Relaxed structures: Li2TaNbS6

In Li2TaNbS6 at 6 GPa, every Li atom was replaced by Na, K or Ag. Each began in the structure of Li2TaNbS6, and the atoms and the lattice relaxed at 6 GPa within its symmetry.

Na2TaNbS6 (P4/m), at 6 GPa, relaxed in PBE (Quantum ESPRESSO):
{"group": "P4/m", "cell": {"a": 6.306, "c": 4.847}, "sites": [["Na", "2f", 0, 0.5, 0.5], ["Nb", "1a", 0, 0, 0], ["S", "1b", 0, 0, 0.5], ["S", "1d", 0.5, 0.5, 0.5], ["S", "4j", 0.1532, 0.3479, 0], ["Ta", "1c", 0.5, 0.5, 0]]}

K2TaNbS6 (P4/m), at 6 GPa, relaxed in PBE (Quantum ESPRESSO):
{"group": "P4/m", "cell": {"a": 6.571, "c": 4.862}, "sites": [["K", "2f", 0, 0.5, 0.5], ["Nb", "1a", 0, 0, 0], ["S", "1b", 0, 0, 0.5], ["S", "1d", 0.5, 0.5, 0.5], ["S", "4j", 0.1904, 0.3105, 0], ["Ta", "1c", 0.5, 0.5, 0]]}

Ag2TaNbS6 (P4/m), at 6 GPa, relaxed in PBE (Quantum ESPRESSO):
{"group": "P4/m", "cell": {"a": 6.418, "c": 4.657}, "sites": [["Ag", "2f", 0, 0.5, 0.5], ["Nb", "1a", 0, 0, 0], ["S", "1b", 0, 0, 0.5], ["S", "1d", 0.5, 0.5, 0.5], ["S", "4j", 0.1552, 0.3461, 0], ["Ta", "1c", 0.5, 0.5, 0]]}
